Relaxed structures: Zr4NbAu3

In Zr4NbAu3, one Au atom in 12 (8-fold site) was replaced by Pd, Cd or In. All runs used one cell of 32 atoms, in which the atoms and the lattice relaxed.

Zr4NbAu3 (P4/mmm), relaxed in r2SCAN:
{"group": "P4/mmm", "cell": {"a": 3.311, "c": 14.564}, "sites": [["Au", "1d", 0.5, 0.5, 0.5], ["Au", "2h", 0.5, 0.5, 0.2423], ["Nb", "1c", 0.5, 0.5, 0], ["Zr", "2g", 0, 0, 0.1204], ["Zr", "2g", 0, 0, 0.3727]]}

Zr4NbAu3 (P4/mmm), relaxed in PBEsol:
{"group": "P4/mmm", "cell": {"a": 3.337, "c": 13.919}, "sites": [["Au", "1d", 0.5, 0.5, 0.5], ["Au", "2h", 0.5, 0.5, 0.2436], ["Nb", "1c", 0.5, 0.5, 0], ["Zr", "2g", 0, 0, 0.1207], ["Zr", "2g", 0, 0, 0.3738]]}

Zr4NbAu3 (P4/mmm), relaxed in HSE06:
{"group": "P4/mmm", "cell": {"a": 3.238, "c": 15.225}, "sites": [["Au", "1d", 0.5, 0.5, 0.5], ["Au", "2h", 0.5, 0.5, 0.2436], ["Nb", "1c", 0.5, 0.5, 0], ["Zr", "2g", 0, 0, 0.1238], ["Zr", "2g", 0, 0, 0.3735]]}

Pd substituting for Au (8-fold site) in Zr4NbAu3 (P4/mmm), 1 in 12, relaxed in r2SCAN:
{"group": "I4/mmm", "cell": {"a": 6.655, "c": 28.741}, "sites": [["Au", "2a", 0, 0, 0], ["Au", "4c", 0, 0.5, 0], ["Au", "4e", 0, 0, 0.1275], ["Au", "4e", 0, 0, 0.3722], ["Au", "8g", 0, 0.5, 0.1281], ["Nb", "4d", 0, 0.5, 0.25], ["Nb", "4e", 0, 0, 0.25], ["Pd", "2b", 0, 0, 0.5], ["Zr", "16m", 0.2483, 0.2483, 0.4373], ["Zr", "16m", 0.2499, 0.2499, 0.1895]]}

Pd substituting for Au (8-fold site) in Zr4NbAu3 (P4/mmm), 1 in 12, relaxed in PBEsol:
{"group": "I4/mmm", "cell": {"a": 6.611, "c": 28.257}, "sites": [["Au", "2a", 0, 0, 0], ["Au", "4c", 0, 0.5, 0], ["Au", "4e", 0, 0, 0.1277], ["Au", "4e", 0, 0, 0.3717], ["Au", "8g", 0, 0.5, 0.1283], ["Nb", "4d", 0, 0.5, 0.25], ["Nb", "4e", 0, 0, 0.25], ["Pd", "2b", 0, 0, 0.5], ["Zr", "16m", 0.2481, 0.2481, 0.4372], ["Zr", "16m", 0.2498, 0.2498, 0.1898]]}

Pd substituting for Au (8-fold site) in Zr4NbAu3 (P4/mmm), 1 in 12, relaxed in HSE06:
{"group": "I4/mmm", "cell": {"a": 6.623, "c": 29.007}, "sites": [["Au", "2a", 0, 0, 0], ["Au", "4c", 0, 0.5, 0], ["Au", "4e", 0, 0, 0.1276], ["Au", "4e", 0, 0, 0.3726], ["Au", "8g", 0, 0.5, 0.1281], ["Nb", "4d", 0, 0.5, 0.25], ["Nb", "4e", 0, 0, 0.25], ["Pd", "2b", 0, 0, 0.5], ["Zr", "16m", 0.2486, 0.2486, 0.4373], ["Zr", "16m", 0.2499, 0.2499, 0.1896]]}

Cd substituting for Au (8-fold site) in Zr4NbAu3 (P4/mmm), 1 in 12, relaxed in r2SCAN:
{"group": "I4/mmm", "cell": {"a": 6.708, "c": 28.549}, "sites": [["Au", "2a", 0, 0, 0], ["Au", "4c", 0, 0.5, 0], ["Au", "4e", 0, 0, 0.1307], ["Au", "4e", 0, 0, 0.3739], ["Au", "8g", 0, 0.5, 0.1287], ["Cd", "2b", 0, 0, 0.5], ["Nb", "4d", 0, 0.5, 0.25], ["Nb", "4e", 0, 0, 0.2497], ["Zr", "16m", 0.2452, 0.2452, 0.0641], ["Zr", "16m", 0.249, 0.249, 0.3101]]}

Cd substituting for Au (8-fold site) in Zr4NbAu3 (P4/mmm), 1 in 12, relaxed in PBEsol:
{"group": "I4/mmm", "cell": {"a": 6.663, "c": 28.055}, "sites": [["Au", "2a", 0, 0, 0], ["Au", "4c", 0, 0.5, 0], ["Au", "4e", 0, 0, 0.1306], ["Au", "4e", 0, 0, 0.3734], ["Au", "8g", 0, 0.5, 0.1288], ["Cd", "2b", 0, 0, 0.5], ["Nb", "4d", 0, 0.5, 0.25], ["Nb", "4e", 0, 0, 0.2498], ["Zr", "16m", 0.2453, 0.2453, 0.0642], ["Zr", "16m", 0.249, 0.249, 0.31]]}

Cd substituting for Au (8-fold site) in Zr4NbAu3 (P4/mmm), 1 in 12, relaxed in HSE06:
{"group": "I4/mmm", "cell": {"a": 6.637, "c": 29.172}, "sites": [["Au", "2a", 0, 0, 0], ["Au", "4c", 0, 0.5, 0], ["Au", "4e", 0, 0, 0.1312], ["Au", "4e", 0, 0, 0.374], ["Au", "8g", 0, 0.5, 0.1288], ["Cd", "2b", 0, 0, 0.5], ["Nb", "4d", 0, 0.5, 0.25], ["Nb", "4e", 0, 0, 0.2494], ["Zr", "16m", 0.2448, 0.2448, 0.0645], ["Zr", "16m", 0.2488, 0.2488, 0.3098]]}

In substituting for Au (8-fold site) in Zr4NbAu3 (P4/mmm), 1 in 12, relaxed in r2SCAN (doubtful):
{"group": "I4/mmm", "cell": {"a": 6.639, "c": 29.193}, "sites": [["Au", "2a", 0, 0, 0], ["Au", "4c", 0, 0.5, 0], ["Au", "4e", 0, 0, 0.1307], ["Au", "4e", 0, 0, 0.3707], ["Au", "8g", 0, 0.5, 0.1291], ["In", "2b", 0, 0, 0.5], ["Nb", "4d", 0, 0.5, 0.25], ["Nb", "4e", 0, 0, 0.2499], ["Zr", "16m", 0.2464, 0.2464, 0.0648], ["Zr", "16m", 0.2495, 0.2495, 0.3099]]}

In substituting for Au (8-fold site) in Zr4NbAu3 (P4/mmm), 1 in 12, relaxed in PBEsol:
{"group": "I4/mmm", "cell": {"a": 6.617, "c": 28.496}, "sites": [["Au", "2a", 0, 0, 0], ["Au", "4c", 0, 0.5, 0], ["Au", "4e", 0, 0, 0.1309], ["Au", "4e", 0, 0, 0.3708], ["Au", "8g", 0, 0.5, 0.1293], ["In", "2b", 0, 0, 0.5], ["Nb", "4d", 0, 0.5, 0.25], ["Nb", "4e", 0, 0, 0.25], ["Zr", "16m", 0.2459, 0.2459, 0.0648], ["Zr", "16m", 0.2494, 0.2494, 0.3096]]}

In substituting for Au (8-fold site) in Zr4NbAu3 (P4/mmm), 1 in 12, relaxed in HSE06:
{"group": "I4/mmm", "cell": {"a": 6.488, "c": 30.616}, "sites": [["Au", "2a", 0, 0, 0], ["Au", "4c", 0, 0.5, 0], ["Au", "4e", 0, 0, 0.1297], ["Au", "4e", 0, 0, 0.3729], ["Au", "8g", 0, 0.5, 0.128], ["In", "2b", 0, 0, 0.5], ["Nb", "4d", 0, 0.5, 0.25], ["Nb", "4e", 0, 0, 0.2495], ["Zr", "16m", 0.2463, 0.2463, 0.0644], ["Zr", "16m", 0.249, 0.249, 0.3116]]}
